Ag9NTe3 (Pm-3m)

Ag9NTe3 was modelled from Li9NS3 (Pm-3m) by replacing S by Te, then replacing Li by Ag.

Method
VASP relaxed the cell in PBEsol, with PBE PAW potentials (N, Ag, Te), a 520 eV cutoff, Gaussian smearing of 0.1 eV. A copy was also relaxed with the machine-learned potential PET-MAD-S 1.6 and r2SCAN (VASP).

Computing times, on virtual CPUs of a shared Intel Xeon server
Method | k-points | One run
PBEsol (VASP) | 5×5×5 | 2.1 min on 1 CPU
r2SCAN (VASP) | 5×5×5 | 2.2 min on 6 CPUs
HSE06 (VASP) | 3×3×3 | 8.1 min on 16 CPUs
PET-MAD-S 1.6 | n/a | under 1 s on 1 CPU
One run is the wall time to compute the 13-atom cell from scratch, at fixed geometry with those k-points, plus any analysis of its bands, orbitals and charges, which differs between methods.

A machine-learned potential finds that this structure, once disturbed, distorts and gains at least 64 meV per atom. The density of states is a broadened average over interpolated bands, and can be 20% or more from the value at the Fermi level itself.

Structure
The crystal is cubic (Pm-3m). Its primitive cell in POSCAR format:
Ag9NTe3
1.0
6.3886 0 0
0 6.3886 0
0 0 6.3886
Ag N Te
9 1 3
Direct
0 0 0
0.2803 0.2803 0.2803
0.7197 0.7197 0.7197
0.7197 0.2803 0.2803
0.2803 0.7197 0.7197
0.7197 0.7197 0.2803
0.2803 0.2803 0.7197
0.2803 0.7197 0.2803
0.7197 0.2803 0.7197
0.5 0.5 0.5
0.5 0 0
0 0.5 0
0 0 0.5

Properties
Property | PBEsol | PET-MAD-S 1.6 | r2SCAN
Formation energy (eV/atom) | 0.296 | 0.253 | n/a
Volume per atom (Å³) | 20.06 | 21.16 | 21.08
Bulk modulus (GPa) | 80 | 62 | 68
Density of states within 0.4 eV of E_F (states/eV per atom) | 0.26 | n/a | 0.20
Shear modulus (GPa) | 10 | 10 | 10
Debye temperature from elasticity (K) | 134 | 132 | 136

It has no band gap in PBEsol, and the states at the Fermi level are mainly Ag d and Te p.

Stability
At 0 K, PET-MAD-S 1.6 finds it unstable, with imaginary vibration at the zone centre (down to 35i cm⁻¹). In PBEsol it is unstable against its elements.